LaRuP (P63/mmc)

LaRuP was derived from LaRhP (P63/mmc) by replacing Rh by Ru.

Method
Our DFT code relaxed the cell in r2SCAN, with our DFT code's soft PAW datasets, plane waves to 500 eV, Gaussian smearing of 0.1 eV. A copy was also relaxed with PBEsol (our DFT code).

Computing times, on virtual CPUs of a shared AMD EPYC server
Method | k-points | One run
r2SCAN (our DFT code) | 12×12×5 | 45 s on 1 CPU
PBEsol (our DFT code) | 12×12×5 | 28 s on 1 CPU
SCAN (VASP) | 12×12×5 | not given
TM (VASP) | 12×12×5 | not given
HSE06 (our DFT code) | 10×10×4 | 34 s on 6 CPUs
PBEsol+DMFT (w2dynamics) | 12×12×6 | not given
One run is the wall time to compute the 6-atom cell from scratch, at fixed geometry with those k-points, plus any analysis of its bands, orbitals and charges, which differs between methods. DMFT's k-points and times are for primitive cells, which can have fewer atoms, and one run covers its bands and all the iterations of its loop.

The formation energy's elemental references include orthorhombic P. The plasma energy is the unscreened one, from the bands' slopes on the Fermi surface, which was sampled on a fine grid of its own, and not on the k-mesh. It is not the plasmon's energy, which is shifted by transitions between bands. Among metals that have been measured, Drude fits to optical data mostly come within 10% of such values for simple and noble metals. They are up to about 40% lower for transition metals and their compounds, and lower still for strongly correlated ones. The mean over directions is a root mean square, and can be far from the value in any one direction: here the values in the basal plane and along c differ by a factor of up to 1.5. The product ρλ of resistivity and mean free path follows from the Fermi surface alone, which was sampled on a fine grid of its own, and not on the k-mesh. It assumes one mean free path λ for all electrons, and gives neither ρ nor λ by itself. The smaller it is, the less resistivity a thin film's or wire's surfaces add. As a guide to real films it is rough: among metals that have been measured, fits to resistivity against thickness match it for some, and are larger for most, at times tenfold. The mean over directions is a harmonic one.

Structure
The crystal is hexagonal (P63/mmc). Its primitive cell in fractional coordinates:
a, b, c = 4.058, 4.058, 8.685 Å; α, β, γ = 90°, 90°, 120°
P 0.3333 0.6667 0.75
P 0.6667 0.3333 0.25
Ru 0.3333 0.6667 0.25
Ru 0.6667 0.3333 0.75
La 0 0 0
La 0 0 0.5

Properties
Method | Formation energy (eV/atom) | Volume per atom (Å³) | Drude plasma energy (mean over directions), in eV | Resistivity times mean free path, ρλ (mean over directions), in 10⁻¹⁶ Ω m²
r2SCAN | −1.060 | 20.64 | 4.34 | 12.9
PBEsol | −0.957 | 19.94 | 4.29 | 12.1

It has no band gap in r2SCAN. It has none in HSE06 either. Dynamical mean-field theory (PBEsol+DMFT in w2dynamics; U = 4.7 eV and J = 0.62 eV on Ru d; a static U of 2 eV on P p; no 4f states) describes the paramagnet at 600 K. Such results depend on U and J, and some true Mott insulators stay metals. The paramagnet is a Fermi liquid. It has a mass enhancement of 1.1 and no large unscreened d moment.

Stability
At 0 K, PBEsol finds an imaginary vibration in a supercell of 192 atoms, which may only come from too few k-points, though PBEsol in the program VASP finds no imaginary vibration at the zone centre.